Relaxed structures: Hf3Ti2In

The outermost plane of Ti on both faces of a (010) film of Hf3Ti2In was replaced by Al, Mn or Zr. The film has 12 atoms in its cell. They relaxed, at the in-plane lattice that an earlier step gave it.

A (010) film of Hf3Ti2In, about 13 Å thick ({110} on the underlying tetragonal axes), relaxed in PBEsol:
12
Lattice="4.1928 0 0 0 4.283 0 0 0 24.1652" pbc="T T F"
Hf 0 0 6.637
Ti 2.096 2.141 6.761
In 2.096 0 8.822
Hf 0 2.141 8.756
Hf 0 0 11.03
Ti 2.096 2.141 11.052
Ti 2.096 0 13.114
Hf 0 2.141 13.135
In 2.096 2.141 15.343
Hf 0 0 15.409
Ti 2.096 0 17.404
Hf 0 2.141 17.528

A (010) film of Hf3Ti2In, about 13 Å thick ({110} on the underlying tetragonal axes), relaxed in r2SCAN:
12
Lattice="4.1928 0 0 0 4.283 0 0 0 24.1652" pbc="T T F"
Hf 0 0 6.508
Ti 2.096 2.141 6.624
In 2.096 0 8.74
Hf 0 2.141 8.666
Hf 0 0 11.002
Ti 2.096 2.141 11.063
Ti 2.096 0 13.102
Hf 0 2.141 13.163
In 2.096 2.141 15.425
Hf 0 0 15.499
Ti 2.096 0 17.541
Hf 0 2.141 17.658

A (010) film of Hf3Ti2In, about 13 Å thick ({110} on the underlying tetragonal axes), with Al for the outermost Ti, relaxed in PBEsol:
12
Lattice="4.1928 0 0 0 4.283 0 0 0 23.8909" pbc="T T F"
Hf 0 0 6.404
Al 2.096 2.141 6.455
Hf 0 2.141 8.568
In 2.096 0 8.66
Hf 0 0 10.869
Ti 2.096 2.141 10.958
Ti 2.096 0 12.933
Hf 0 2.141 13.022
In 2.096 2.141 15.231
Hf 0 0 15.322
Al 2.096 0 17.436
Hf 0 2.141 17.487

A (010) film of Hf3Ti2In, about 13 Å thick ({110} on the underlying tetragonal axes), with Al for the outermost Ti, relaxed in r2SCAN:
12
Lattice="4.1928 0 0 0 4.283 0 0 0 23.8909" pbc="T T F"
Hf 0 0 6.242
Al 2.096 2.141 6.317
Hf 0 2.141 8.464
In 2.096 0 8.571
Hf 0 0 10.838
Ti 2.096 2.141 10.951
Ti 2.096 0 12.939
Hf 0 2.141 13.053
In 2.096 2.141 15.32
Hf 0 0 15.427
Al 2.096 0 17.574
Hf 0 2.141 17.649

A (010) film of Hf3Ti2In, about 13 Å thick ({110} on the underlying tetragonal axes), with Mn for the outermost Ti, spin-polarized, relaxed in PBEsol:
12
Lattice="4.1928 0 0 0 4.283 0 0 0 23.8909" pbc="T T F"
Hf 0 0 6.475
Mn 2.096 2.141 6.772
Hf 0 2.141 8.57
In 2.096 0 8.691
Hf 0 0 10.878
Ti 2.096 2.141 10.934
Ti 2.096 0 12.957
Hf 0 2.141 13.013
In 2.096 2.141 15.2
Hf 0 0 15.32
Mn 2.096 0 17.118
Hf 0 2.141 17.416

A (010) film of Hf3Ti2In, about 13 Å thick ({110} on the underlying tetragonal axes), with Mn for the outermost Ti, spin-polarized, relaxed in r2SCAN:
12
Lattice="4.1928 0 0 0 4.283 0 0 0 23.8909" pbc="T T F"
Hf 0 0 6.315
Mn 2.096 2.141 6.484
Hf 0 2.141 8.435
In 2.096 0 8.603
Hf 0 0 10.848
Ti 2.096 2.141 10.942
Ti 2.096 0 12.949
Hf 0 2.141 13.043
In 2.096 2.141 15.288
Hf 0 0 15.456
Mn 2.096 0 17.407
Hf 0 2.141 17.575

A (010) film of Hf3Ti2In, about 13 Å thick ({110} on the underlying tetragonal axes), with Zr for the outermost Ti, spin-polarized, relaxed in PBEsol:
12
Lattice="4.1928 0 0 0 4.283 0 0 0 23.8909" pbc="T T F"
Zr 2.096 2.141 6.426
Hf 0 0 6.48
Hf 0 2.141 8.629
In 2.096 0 8.681
Hf 0 0 10.885
Ti 2.096 2.141 10.915
Ti 2.096 0 12.975
Hf 0 2.141 13.006
In 2.096 2.141 15.21
Hf 0 0 15.262
Hf 0 2.141 17.411
Zr 2.096 0 17.464

A (010) film of Hf3Ti2In, about 13 Å thick ({110} on the underlying tetragonal axes), with Zr for the outermost Ti, spin-polarized, relaxed in r2SCAN (doubtful):
12
Lattice="4.1928 0 0 0 4.283 0 0 0 23.8909" pbc="T T F"
Zr 2.096 2.141 6.287
Hf 0 0 6.355
Hf 0 2.141 8.541
In 2.096 0 8.6
Hf 0 0 10.857
Ti 2.096 2.141 10.927
Ti 2.096 0 12.964
Hf 0 2.141 13.033
In 2.096 2.141 15.291
Hf 0 0 15.35
Hf 0 2.141 17.536
Zr 2.096 0 17.604
